Relaxed structures: Ti2SiGe

The amount of Al in Ti2SiGe was varied, by putting it in place of one Si atom in cells of 32 and 16 atoms. In each cell the atoms and the lattice relaxed.

Al substituting for Si in Ti2SiGe (Pmmm), 12.5% Al, relaxed in PBE (GPAW):
{"group": "Fmmm", "cell": {"a": 8.799, "b": 14.771, "c": 15.26}, "sites": [["Al", "4b", 0, 0, 0.5], ["Ge", "16k", 0.25, 0.1262, 0.25], ["Ge", "16o", 0.2376, 0.1235, 0.5], ["Si", "4a", 0, 0, 0], ["Si", "8c", 0, 0.25, 0.25], ["Si", "8h", 0, 0.2477, 0.5], ["Si", "8i", 0, 0, 0.2473], ["Ti", "16j", 0.25, 0.25, 0.1242], ["Ti", "16m", 0, 0.1258, 0.1227], ["Ti", "16m", 0, 0.127, 0.3698], ["Ti", "16n", 0.2487, 0, 0.3731]]}

Al substituting for Si in Ti2SiGe (Pmmm), 25% Al, relaxed in PBE (GPAW):
{"group": "Immm", "cell": {"a": 7.497, "b": 7.636, "c": 8.688}, "sites": [["Al", "2b", 0, 0.5, 0.5], ["Ge", "8m", 0.2433, 0.5, 0.2688], ["Si", "2a", 0, 0, 0], ["Si", "2c", 0, 0, 0.5], ["Si", "2d", 0, 0.5, 0], ["Ti", "8l", 0, 0.243, 0.2551], ["Ti", "8n", 0.2401, 0.2671, 0]]}
